Trigonal ScCo2NbO6 from first principles

The starting structure is that of ScSbNi2O6 (R3), with Ni replaced by Co, and Sb replaced by Nb.

VASP relaxed the atoms and the lattice in PBE+U, with PBE PAW potentials (O, Sc_sv, Co, Nb_pv), a 520 eV cutoff, Gaussian smearing of 0.05 eV, U = 3.32 eV on Co d and 4×4×3 k-points along the computed cell's own vectors. r2SCAN was run once at that geometry, with no U, from the same starting spins. The spins are collinear and spin–orbit coupling is left out, so no moment has an orbital part. An atom's moment is the part within a sphere round it, so the atoms' moments needn't add up to the cell's. In a test, such moments on V to Ni lay typically 0.2 to 0.4 μB from measured ordered moments. In a test, a search of spin orders like the one below ended with antiparallel spins for three in four known antiferromagnets, and with parallel ones for seven in eight ferromagnets.

Computing times, on virtual CPUs of a shared Intel Xeon server
Method | k-points | Work | Runs | Total CPU time
PBE+U (VASP) | 4×4×3 | 1 cell of 20 atoms, relaxed | 8 | 6.6 h
r2SCAN (VASP) | 4×4×3 | 1 cell of 20 atoms, fixed geometry | 1 | 4.2 h
A total includes any relaxation, mostly from another method's geometry, and further runs for band edges, spin states, other properties or references, whose cells and meshes can differ.

The PBE+U formation energy is against the pure elements, each relaxed by the same method but with no U on Co. It includes the fitted corrections of Wang et al. (2021) that the Materials Project uses: −0.687 eV for each O and −1.638 eV for each Co. In a test on known compounds, such values lay typically 0.05 eV per atom from measured enthalpies, and over 0.18 in one case of ten. It doesn't show whether the crystal is stable against other compounds.

The crystal is trigonal (R3). Its 20-atom cell in POSCAR format:
ScCo2NbO6
1.0
2.6293 -4.5541 0
-2.6293 -1.518 -4.764
5.2586 3.036 -4.764
O Sc Co Nb
12 2 4 2
Direct
0.642 0.8293 0.4218
0.1718 0.0155 0.2357
0.1862 0.6575 0.5937
0.2967 0.1689 0.5908
0.8453 0.0269 0.7328
0.8579 0.3236 0.4361
0.142 0.3293 0.9218
0.6718 0.5155 0.7357
0.6862 0.1575 0.0937
0.7967 0.6689 0.0908
0.3453 0.5269 0.2328
0.3579 0.8236 0.9361
0 0.3774 0.1887
0.5 0.8774 0.6887
0 0.9598 0.4799
0 0.9423 0.9712
0.5 0.4598 0.9799
0.5 0.4423 0.4712
0 0.3756 0.6878
0.5 0.8756 0.1878

Spin moments in μB, in the same order of atoms:
PBE+U: 0.05 0.00 0.05 0.07 0.00 0.07 −0.05 0.00 −0.05 −0.07 0.00 −0.07 0.01 −0.01 2.70 −2.71 −2.70 2.71 −0.02 0.02
r2SCAN: 0.06 0.00 0.06 0.10 −0.01 0.09 −0.06 0.00 −0.06 −0.10 0.01 −0.09 0.01 −0.01 2.65 −2.67 −2.65 2.67 −0.03 0.03

Net spin moment of the 20-atom cell: PBE+U gives 0.00 μB, r2SCAN gives 0.00 μB
Formation energy: PBE+U gives −2.570 eV/atom
Volume: PBE+U gives 11.41 Å³ per atom

In PBE+U the state given has antiparallel spins that cancel, and a gap at the computed k-points. Its spins started with sizes of 4 μB on Co. The cell was doubled to hold this order. The crystal was first relaxed from a start with parallel spins, and two other patterns of signs were then tried at that geometry. The lower lay 62 meV per atom of Co below the first state, so it was relaxed in its turn and is the one given. The first had parallel spins, with a net moment of 12.00 μB for this cell. An order that wasn't tried may lie lower. The relaxation kept the symmetry of the atoms and their starting spins. Any distortions of under 0.02 Å were then averaged out.